Relaxed structures: ScOs2

A uniaxial stress strained ScOs2 along [1-100]. Positive strain is tensile. The atoms and the rest of the lattice relaxed, so that the only stress is the imposed one.

ScOs2 (P63/mmc), +0.5% uniaxial strain along [1-100], relaxed in r2SCAN (VASP) (doubtful: the k-mesh, or the interpolation on it, may be too coarse):
{"group": "Cmcm", "cell": {"a": 5.157, "b": 8.993, "c": 8.572}, "sites": [["Os", "4a", 0, 0, 0], ["Os", "4c", 0, 0.1729, 0.75], ["Os", "8g", 0.2407, 0.4133, 0.75], ["Sc", "8f", 0, 0.3336, 0.0671]]}

ScOs2 (P63/mmc), +0.5% uniaxial strain along [1-100], relaxed in PBE (VASP) (doubtful: the k-mesh, or the interpolation on it, may be too coarse):
{"group": "Cmcm", "cell": {"a": 5.191, "b": 9.049, "c": 8.57}, "sites": [["Os", "4a", 0, 0, 0], ["Os", "4c", 0, 0.1731, 0.75], ["Os", "8g", 0.2405, 0.4132, 0.75], ["Sc", "8f", 0, 0.3336, 0.067]]}

ScOs2 (P63/mmc), +1% uniaxial strain along [1-100], relaxed in r2SCAN (VASP) (doubtful: the k-mesh, or the interpolation on it, may be too coarse):
{"group": "Cmcm", "cell": {"a": 5.149, "b": 9.038, "c": 8.553}, "sites": [["Os", "4a", 0, 0, 0], ["Os", "4c", 0, 0.173, 0.75], ["Os", "8g", 0.2406, 0.4129, 0.75], ["Sc", "8f", 0, 0.334, 0.0671]]}

ScOs2 (P63/mmc), +1% uniaxial strain along [1-100], relaxed in PBE (VASP) (doubtful: the k-mesh, or the interpolation on it, may be too coarse):
{"group": "Cmcm", "cell": {"a": 5.185, "b": 9.094, "c": 8.548}, "sites": [["Os", "4a", 0, 0, 0], ["Os", "4c", 0, 0.1733, 0.75], ["Os", "8g", 0.2404, 0.4128, 0.75], ["Sc", "8f", 0, 0.3339, 0.067]]}

ScOs2 (P63/mmc), +1.5% uniaxial strain along [1-100], relaxed in r2SCAN (VASP) (doubtful: the k-mesh, or the interpolation on it, may be too coarse):
{"group": "Cmcm", "cell": {"a": 5.142, "b": 9.083, "c": 8.531}, "sites": [["Os", "4a", 0, 0, 0], ["Os", "4c", 0, 0.1732, 0.75], ["Os", "8g", 0.2405, 0.4126, 0.75], ["Sc", "8f", 0, 0.3343, 0.0671]]}

ScOs2 (P63/mmc), +1.5% uniaxial strain along [1-100], relaxed in PBE (VASP) (doubtful: the k-mesh, or the interpolation on it, may be too coarse):
{"group": "Cmcm", "cell": {"a": 5.179, "b": 9.139, "c": 8.525}, "sites": [["Os", "4a", 0, 0, 0], ["Os", "4c", 0, 0.1734, 0.75], ["Os", "8g", 0.2403, 0.4125, 0.75], ["Sc", "8f", 0, 0.3342, 0.0671]]}

ScOs2 (P63/mmc), +1.5% uniaxial strain along [1-100], other dimensions held, relaxed in r2SCAN (VASP) (doubtful: the k-mesh, or the interpolation on it, may be too coarse):
{"group": "Cmcm", "cell": {"a": 5.167, "b": 9.083, "c": 8.59}, "sites": [["Os", "4a", 0, 0, 0], ["Os", "4c", 0, 0.1732, 0.75], ["Os", "8g", 0.2406, 0.4128, 0.75], ["Sc", "8f", 0, 0.3341, 0.0672]]}

ScOs2 (P63/mmc), +1.5% uniaxial strain along [1-100], other dimensions held, relaxed in PBE (VASP) (doubtful: the k-mesh, or the interpolation on it, may be too coarse):
{"group": "Cmcm", "cell": {"a": 5.199, "b": 9.139, "c": 8.591}, "sites": [["Os", "4a", 0, 0, 0], ["Os", "4c", 0, 0.1733, 0.75], ["Os", "8g", 0.2404, 0.4127, 0.75], ["Sc", "8f", 0, 0.334, 0.0671]]}
